Relaxed structures: Ag6Cl5I

In Ag6Cl5I, every Ag atom was replaced by Li or K. Each began in the structure of Ag6Cl5I, and the atoms and the lattice relaxed within its symmetry.

Li6Cl5I (Cmmm), unstable to distortion according to a learned potential, relaxed in PBEsol (GPAW):
{"group": "Cmmm", "cell": {"a": 5.295, "b": 15.631, "c": 5.282}, "sites": [["Cl", "2b", 0, 0.5, 0], ["Cl", "4i", 0, 0.171, 0], ["Cl", "4j", 0, 0.3332, 0.5], ["I", "2d", 0, 0, 0.5], ["Li", "2a", 0, 0, 0], ["Li", "2c", 0, 0.5, 0.5], ["Li", "4i", 0, 0.334, 0], ["Li", "4j", 0, 0.1802, 0.5]]}
